Relaxed structures: CoCu2Al3

In CoCu2Al3, every Co atom was replaced by Ni, Ag or Ir. Each began in the structure of CoCu2Al3, and the atoms and the lattice relaxed within its symmetry.

AgCu2Al3 (P4/mmm), relaxed in PBEsol (VASP):
{"group": "P4/mmm", "cell": {"a": 2.86, "c": 10.338}, "sites": [["Ag", "1c", 0.5, 0.5, 0], ["Al", "1b", 0, 0, 0.5], ["Al", "2g", 0, 0, 0.192], ["Cu", "2h", 0.5, 0.5, 0.3455]]}

AgCu2Al3 (P4/mmm), held on the lattice of CoCu2Al3, relaxed in PBEsol (VASP):
{"group": "P4/mmm", "cell": {"a": 2.908, "c": 8.753}, "sites": [["Ag", "1c", 0.5, 0.5, 0], ["Al", "1b", 0, 0, 0.5], ["Al", "2g", 0, 0, 0.1882], ["Cu", "2h", 0.5, 0.5, 0.3453]]}
